Computed properties of YNiGe2 (R-3m)

YNiGe2 was derived from YNiSi2 (R-3m) by replacing Si by Ge.

Method
Our DFT code relaxed the cell in r2SCAN, with our DFT code's soft PAW datasets, plane waves to 500 eV, Gaussian smearing of 0.1 eV. A copy was also relaxed with the hybrid HSE06 (our DFT code).

Computing times, on virtual CPUs of a shared Intel Xeon server
Method | k-points | One run
r2SCAN (our DFT code) | 11×11×11 | 1.9 min on 1 CPU
OFR2 (VASP) | 11×11×11 | not given
r2SCAN+rVV10 (our DFT code) | 11×11×11 | 69 s on 1 CPU
HSE06 (our DFT code) | 9×9×9 | 70 s on 6 CPUs
HSE12 (our DFT code) | 9×9×9 | 85 s on 6 CPUs
One run is the wall time to compute the 4-atom cell from scratch, at fixed geometry with those k-points, plus any analysis of its bands, orbitals and charges, which differs between methods.

The properties listed below are for a state with no moment on Ni. The plasma energy is the unscreened one, from the bands' slopes on the Fermi surface, which was sampled on a fine grid of its own, and not on the k-mesh. It is not the plasmon's energy, which is shifted by transitions between bands. Among metals that have been measured, Drude fits to optical data mostly come within 10% of such values for simple and noble metals. They are up to about 40% lower for transition metals and their compounds, and lower still for strongly correlated ones. The mean over directions is a root mean square. The resistivity is only the part that phonons cause in a perfect, ordered crystal, by the Boltzmann equation with harmonic phonons and no thermal expansion. In tests, half of 74 compounds measured 1.1 to 2 times r2SCAN's value, or 1.2 to 2.1 times PBEsol's, in part from their defects. A quarter measured more, carbides often several times as much, and a few about a third less than was computed. The mean over directions is the inverse of the mean conductivity, and is near a polycrystal's value. HSE06 tends to make a metal's bands too wide and its moments too large, so a GGA is often nearer to measurement.

Structure
The crystal is trigonal (R-3m). Its primitive cell in fractional coordinates:
a, b, c = 3.969, 3.969, 5.662 Å; α, β, γ = 90°, 110.52°, 120°
Ge 0.4352 0.2176 0.6528
Ge 0.5648 0.7824 0.3472
Ni 0 0.5 0.5
Y 0 0 0

Properties
Method | Formation energy (eV/atom) | Volume per atom (Å³) | Resistivity from phonons at 300 K (mean over directions), in μΩ cm | Drude plasma energy (mean over directions), in eV
r2SCAN | −0.690 | 17.66 | 15.8 | 4.50
HSE06 | −0.733 | 17.60 | n/a | n/a

It has no band gap in r2SCAN, and the states at the Fermi level are mainly Y d, Ge p and Ni d. It has none in HSE06 or HSE12 either.

Stability
At 0 K, r2SCAN finds no imaginary vibration in a supercell of 256 atoms.